Computed properties of TiAgZnIn (P4mm)

The starting structure is a calculated one from the Alexandria database (agm005192969).

Method
We optimised the atoms and lattice with plane-wave r2SCAN in our DFT code, keeping the symmetry. For comparison we relaxed it with the hybrid HSE06 (our DFT code).

Computing times, on virtual CPUs of a shared AMD EPYC server
Method | k-points | One run
r2SCAN (our DFT code) | 12×12×5 | 36 s on 1 CPU
LAK (VASP) | 12×12×5 | not given
HSE06 (our DFT code) | 10×10×4 | 96 s on 2 CPUs
HISS (our DFT code) | 10×10×4 | 1.7 min on 2 CPUs
PBEsol+DMFT (w2dynamics) | 18×18×8 | not given
One run is the wall time to compute the 4-atom cell from scratch, at fixed geometry with those k-points, plus any analysis of its bands, orbitals and charges, which differs between methods. DMFT's k-points and times are for primitive cells, which can have fewer atoms, and one run covers its bands and all the iterations of its loop.

The plasma energy is the unscreened one, from the bands' slopes on the Fermi surface, which was sampled on a fine grid of its own, and not on the k-mesh. It is not the plasmon's energy, which is shifted by transitions between bands. Among metals that have been measured, Drude fits to optical data mostly come within 10% of such values for simple and noble metals. They are up to about 40% lower for transition metals and their compounds, and lower still for strongly correlated ones. The mean over directions is a root mean square. The resistivity is only the part that phonons cause in a perfect, ordered crystal, by the Boltzmann equation with harmonic phonons and no thermal expansion. In tests, half of 74 compounds measured 1.1 to 2 times r2SCAN's value, or 1.2 to 2.1 times PBEsol's, in part from their defects. A quarter measured more, carbides often several times as much, and a few about a third less than was computed. The mean over directions is the inverse of the mean conductivity, and is near a polycrystal's value. HSE06 tends to make a metal's bands too wide and its moments too large, so a GGA is often nearer to measurement.

Structure
The crystal is tetragonal, P4mm (No. 99), with a = 2.997 Å, c = 7.716 Å. Its sites are Ti 1a (0, 0, 0.001); Zn 1b (1/2, 1/2, 0.225); Ag 1a (0, 0, 0.447); In 1b (1/2, 1/2, 0.725).

Properties
Method | Formation energy (eV/atom) | Volume per atom (Å³) | Resistivity from phonons at 300 K (mean over directions), in μΩ cm | Drude plasma energy (mean over directions), in eV
r2SCAN | −0.139 | 17.33 | 21.6 | 4.13
HSE06 | −0.128 | 17.55 | n/a | n/a

It has no band gap in r2SCAN, and the states at the Fermi level are mainly Ti d. It has none in HSE06 or HISS either. Dynamical mean-field theory (PBEsol+DMFT in w2dynamics; U = 3.7 eV and J = 0.57 eV on Ti d) describes the paramagnet at 600 K. Such results depend on U and J. The paramagnet is a Fermi liquid. It has a mass enhancement of 1.4 and no large unscreened d moment.

Stability
At 0 K, r2SCAN finds no imaginary vibration in a supercell of 128 atoms.